Relaxed structures: BaTiO3

Biaxial strain was applied to BaTiO3 in the (001) plane. Positive strain is tensile. The atoms and the rest of the lattice relaxed, so that the only stress is the imposed one.

BaTiO3 (Pm-3m), +1% biaxial strain in the (001) plane, relaxed in PBE (Quantum ESPRESSO):
{"group": "P4/mmm", "cell": {"a": 4.067, "c": 3.999}, "sites": [["Ba", "1d", 0.5, 0.5, 0.5], ["O", "1b", 0, 0, 0.5], ["O", "2f", 0, 0.5, 0], ["Ti", "1a", 0, 0, 0]]}

BaTiO3 (Pm-3m), +2% biaxial strain in the (001) plane, relaxed in PBE (Quantum ESPRESSO):
{"group": "P4/mmm", "cell": {"a": 4.108, "c": 3.972}, "sites": [["Ba", "1d", 0.5, 0.5, 0.5], ["O", "1b", 0, 0, 0.5], ["O", "2f", 0, 0.5, 0], ["Ti", "1a", 0, 0, 0]]}

BaTiO3 (Pm-3m), +3% biaxial strain in the (001) plane, relaxed in PBE (Quantum ESPRESSO):
{"group": "P4/mmm", "cell": {"a": 4.148, "c": 3.946}, "sites": [["Ba", "1d", 0.5, 0.5, 0.5], ["O", "1b", 0, 0, 0.5], ["O", "2f", 0, 0.5, 0], ["Ti", "1a", 0, 0, 0]]}

BaTiO3 (Pm-3m), +3% biaxial strain in the (001) plane, other dimensions held, relaxed in PBE (Quantum ESPRESSO):
{"group": "P4/mmm", "cell": {"a": 4.148, "c": 4.027}, "sites": [["Ba", "1d", 0.5, 0.5, 0.5], ["O", "1b", 0, 0, 0.5], ["O", "2f", 0, 0.5, 0], ["Ti", "1a", 0, 0, 0]]}
